Relaxed structures: WSi2

One point defect at a time was put into WSi2: Si vacancy; W vacancy; O interstitial. The perfect cell has 27 atoms. Its lattice was held, and the atoms relaxed.

A neutral O interstitial in WSi2 (P6222), 27-atom cell, relaxed in PBEsol:
28
Lattice="-6.8641 3.963 0 -6.8641 -3.963 0 -2.288 3.963 6.6032" pbc="T T T"
W -5.704 2.003 1.143
W -8.003 -1.977 1.179
Si -5.703 -0.672 1.163
Si -10.272 -0.613 1.179
Si -8.027 0.64 1.16
Si -3.475 0.647 1.156
Si -12.577 0.704 1.176
Si -7.942 3.347 1.185
W -10.269 2 1.395
W -6.859 -0.014 3.346
Si -4.542 1.349 3.308
Si -6.862 2.68 3.34
W -9.159 4.003 3.333
Si -9.147 1.206 3.371
Si -2.273 2.645 3.372
Si -11.443 2.693 3.408
W -4.589 3.925 3.396
Si -6.852 5.268 3.364
W -8.192 2.018 5.408
Si -12.33 4.458 5.358
Si -10.269 0.674 5.57
W -12.57 1.99 5.597
Si -10.254 3.313 5.596
Si -14.881 3.374 5.574
Si -5.605 3.385 5.562
Si -7.955 4.601 5.573
W -10.217 5.949 5.61
O -6.263 1.83 6.024
